Relaxed structures: Sb

In pure Sb, a fraction x of the Sb atoms was replaced by As. Every composition used one cell of 8 atoms, and the atoms and the lattice relaxed.

Sb (Imma), relaxed in r2SCAN+D3(BJ) (VASP):
{"group": "Imma", "cell": {"a": 4.285, "b": 6.188, "c": 4.577}, "sites": [["Sb", "4e", 0, 0.25, 0.0389]]}

Sb7As (Fmm2), unstable to distortion according to a learned potential, relaxed in rev-vdW-DF2 (VASP):
{"group": "Fmm2", "cell": {"a": 8.526, "b": 12.281, "c": 9.155}, "sites": [["As", "4a", 0, 0, 0.402], ["Sb", "4a", 0, 0, 0.89], ["Sb", "8b", 0.25, 0.25, 0.1442], ["Sb", "8c", 0, 0.2435, 0.3598], ["Sb", "8d", 0.2402, 0, 0.6]]}

SbAs (Imm2), relaxed in r2SCAN+D3(BJ) (VASP):
{"group": "Imm2", "cell": {"a": 4.0, "b": 5.821, "c": 4.362}, "sites": [["As", "2a", 0, 0, 0.0446], ["Sb", "2b", 0, 0.5, 0.9554]]}

SbAs (Imm2), relaxed in rev-vdW-DF2 (VASP):
{"group": "Imm2", "cell": {"a": 4.058, "b": 5.87, "c": 4.369}, "sites": [["As", "2a", 0, 0, 0.0418], ["Sb", "2b", 0, 0.5, 0.9582]]}

SbAs3 (Fdd2), unstable to distortion according to a learned potential, relaxed in r2SCAN+D3(BJ) (VASP):
{"group": "Fdd2", "cell": {"a": 7.673, "b": 11.29, "c": 8.705}, "sites": [["As", "8a", 0, 0, 0.0894], ["As", "16b", 0.0088, 0.2452, 0.1512], ["Sb", "8a", 0, 0, 0.6081]]}

SbAs3 (Fdd2), unstable to distortion according to a learned potential, relaxed in rev-vdW-DF2 (VASP):
{"group": "Fdd2", "cell": {"a": 7.821, "b": 11.376, "c": 8.679}, "sites": [["As", "8a", 0, 0, 0.0928], ["As", "16b", 0.009, 0.2441, 0.1496], ["Sb", "8a", 0, 0, 0.6081]]}

As (Imma), relaxed in r2SCAN+D3(BJ) (VASP):
{"group": "Imma", "cell": {"a": 3.682, "b": 5.465, "c": 4.219}, "sites": [["As", "4e", 0, 0.25, 0.0548]]}
